Relaxed structures: Y2Ni12As7

Biaxial strain was applied to Y2Ni12As7 in the (0001) plane. Positive strain is tensile. Indices refer to the conventional cell of the ordered crystal (P-6). The atoms and the rest of the lattice relaxed, so that the only stress is the imposed one.

Y2Ni12As7 (P-6), relaxed in PBE (VASP):
{"group": "P-6", "cell": {"a": 9.371, "c": 3.845}, "sites": [["As", "1a", 0, 0, 0], ["As", "3j", 0.1164, 0.4037, 0], ["As", "3k", 0.4065, 0.298, 0.5], ["Ni", "3j", 0.0571, 0.6192, 0], ["Ni", "3j", 0.28, 0.1289, 0], ["Ni", "3k", 0.095, 0.8855, 0.5], ["Ni", "3k", 0.4252, 0.0483, 0.5], ["Y", "1d", "1/3", "2/3", 0.5], ["Y", "1e", "2/3", "1/3", 0]]}

Y2Ni12As7 (P-6), -1% biaxial strain in the (0001) plane, relaxed in PBE (VASP):
{"group": "P-6", "cell": {"a": 9.277, "c": 3.884}, "sites": [["As", "1a", 0, 0, 0], ["As", "3j", 0.1173, 0.4034, 0], ["As", "3k", 0.406, 0.2982, 0.5], ["Ni", "3j", 0.0554, 0.6172, 0], ["Ni", "3j", 0.2816, 0.1299, 0], ["Ni", "3k", 0.094, 0.8873, 0.5], ["Ni", "3k", 0.4237, 0.0468, 0.5], ["Y", "1d", "1/3", "2/3", 0.5], ["Y", "1e", "2/3", "1/3", 0]]}

Y2Ni12As7 (P-6), +1% biaxial strain in the (0001) plane, relaxed in PBE (VASP):
{"group": "P-6", "cell": {"a": 9.464, "c": 3.807}, "sites": [["As", "1a", 0, 0, 0], ["As", "3j", 0.1157, 0.4039, 0], ["As", "3k", 0.4069, 0.2979, 0.5], ["Ni", "3j", 0.0588, 0.6209, 0], ["Ni", "3j", 0.2783, 0.1278, 0], ["Ni", "3k", 0.0964, 0.8832, 0.5], ["Ni", "3k", 0.4267, 0.0499, 0.5], ["Y", "1d", "1/3", "2/3", 0.5], ["Y", "1e", "2/3", "1/3", 0]]}

Y2Ni12As7 (P-6), +2% biaxial strain in the (0001) plane, relaxed in PBE (VASP):
{"group": "P-6", "cell": {"a": 9.558, "c": 3.765}, "sites": [["As", "1a", 0, 0, 0], ["As", "3j", 0.1151, 0.4041, 0], ["As", "3k", 0.4074, 0.2976, 0.5], ["Ni", "3j", 0.0605, 0.6226, 0], ["Ni", "3j", 0.2765, 0.1266, 0], ["Ni", "3k", 0.0986, 0.8801, 0.5], ["Ni", "3k", 0.4285, 0.0516, 0.5], ["Y", "1d", "1/3", "2/3", 0.5], ["Y", "1e", "2/3", "1/3", 0]]}

Y2Ni12As7 (P-6), +2% biaxial strain in the (0001) plane, other dimensions held, relaxed in PBE (VASP):
{"group": "P-6", "cell": {"a": 9.558, "c": 3.845}, "sites": [["As", "1a", 0, 0, 0], ["As", "3j", 0.1143, 0.4045, 0], ["As", "3k", 0.406, 0.2975, 0.5], ["Ni", "3j", 0.0596, 0.6229, 0], ["Ni", "3j", 0.2778, 0.1272, 0], ["Ni", "3k", 0.0958, 0.8831, 0.5], ["Ni", "3k", 0.427, 0.0499, 0.5], ["Y", "1d", "1/3", "2/3", 0.5], ["Y", "1e", "2/3", "1/3", 0]]}
